Relaxed structures: ScRh2NiB

Superlattices of ScRh2NiB and ScRh2NiC were built with (001) interfaces. Each has n planes of B and then n of C, and n was varied. Each stands free: its atoms and lattice relaxed, so the two kinds of layer share one in-plane lattice. The two pure crystals are given unstrained, in the same structure.

Sc2Rh4Ni2BC (P4/mmm), 1 + 1 superlattice, relaxed in PBEsol (VASP):
{"group": "P4/mmm", "cell": {"a": 4.063, "c": 7.704}, "sites": [["B", "1d", 0.5, 0.5, 0.5], ["C", "1c", 0.5, 0.5, 0], ["Ni", "2h", 0.5, 0.5, 0.2431], ["Rh", "2e", 0, 0.5, 0.5], ["Rh", "2f", 0, 0.5, 0], ["Sc", "2g", 0, 0, 0.2562]]}

Sc2Rh4Ni2BC (P4/mmm), 2 + 2 superlattice, relaxed in r2SCAN (VASP):
{"group": "P4/mmm", "cell": {"a": 4.088, "c": 15.48}, "sites": [["B", "2h", 0.5, 0.5, 0.3731], ["C", "2h", 0.5, 0.5, 0.1224], ["Ni", "1c", 0.5, 0.5, 0], ["Ni", "1d", 0.5, 0.5, 0.5], ["Ni", "2h", 0.5, 0.5, 0.2455], ["Rh", "4i", 0, 0.5, 0.1276], ["Rh", "4i", 0, 0.5, 0.3761], ["Sc", "1a", 0, 0, 0], ["Sc", "1b", 0, 0, 0.5], ["Sc", "2g", 0, 0, 0.2553]]}

Sc2Rh4Ni2BC (P4/mmm), 2 + 2 superlattice, relaxed in PBEsol (VASP):
{"group": "P4/mmm", "cell": {"a": 4.06, "c": 15.421}, "sites": [["B", "2h", 0.5, 0.5, 0.3729], ["C", "2h", 0.5, 0.5, 0.1224], ["Ni", "1c", 0.5, 0.5, 0], ["Ni", "1d", 0.5, 0.5, 0.5], ["Ni", "2h", 0.5, 0.5, 0.2454], ["Rh", "4i", 0, 0.5, 0.1273], ["Rh", "4i", 0, 0.5, 0.3761], ["Sc", "1a", 0, 0, 0], ["Sc", "1b", 0, 0, 0.5], ["Sc", "2g", 0, 0, 0.2552]]}

ScRh2NiC (P4/mmm), relaxed in PBEsol (VASP):
{"group": "P4/mmm", "cell": {"a": 4.042, "c": 3.859}, "sites": [["C", "1d", 0.5, 0.5, 0.5], ["Ni", "1c", 0.5, 0.5, 0], ["Rh", "2e", 0, 0.5, 0.5], ["Sc", "1a", 0, 0, 0]]}
